Relaxed structures: HfTiSe2Te2

In HfTiSe2Te2, every Ti atom was replaced by V or Zr. Each began in the structure of HfTiSe2Te2, and the atoms and the lattice relaxed within its symmetry.

HfTiSe2Te2 (P-3m1), relaxed in r2SCAN+D3(BJ) (GPAW):
{"group": "P-3m1", "cell": {"a": 3.747, "c": 12.702}, "sites": [["Hf", "1b", 0, 0, 0.5], ["Se", "2d", "1/3", "2/3", 0.1132], ["Te", "2d", "1/3", "2/3", 0.645], ["Ti", "1a", 0, 0, 0]]}

HfZrSe2Te2 (P-3m1), relaxed in rev-vdW-DF2 (VASP):
{"group": "P-3m1", "cell": {"a": 3.83, "c": 12.905}, "sites": [["Hf", "1b", 0, 0, 0.5], ["Se", "2d", "1/3", "2/3", 0.1218], ["Te", "2d", "1/3", "2/3", 0.6416], ["Zr", "1a", 0, 0, 0]]}

HfZrSe2Te2 (P-3m1), relaxed in r2SCAN+D3(BJ) (GPAW):
{"group": "P-3m1", "cell": {"a": 3.86, "c": 12.94}, "sites": [["Hf", "1b", 0, 0, 0.5], ["Se", "2d", "1/3", "2/3", 0.1187], ["Te", "2d", "1/3", "2/3", 0.6385], ["Zr", "1a", 0, 0, 0]]}

HfZrSe2Te2 (P-3m1), held on the lattice of HfTiSe2Te2, relaxed in rev-vdW-DF2 (VASP):
{"group": "P-3m1", "cell": {"a": 3.72, "c": 12.625}, "sites": [["Hf", "1b", 0, 0, 0.5], ["Se", "2d", "1/3", "2/3", 0.1278], ["Te", "2d", "1/3", "2/3", 0.6475], ["Zr", "1a", 0, 0, 0]]}

HfZrSe2Te2 (P-3m1), held on the lattice of HfTiSe2Te2, relaxed in r2SCAN+D3(BJ) (GPAW):
{"group": "P-3m1", "cell": {"a": 3.747, "c": 12.702}, "sites": [["Hf", "1b", 0, 0, 0.5], ["Se", "2d", "1/3", "2/3", 0.1242], ["Te", "2d", "1/3", "2/3", 0.6441], ["Zr", "1a", 0, 0, 0]]}
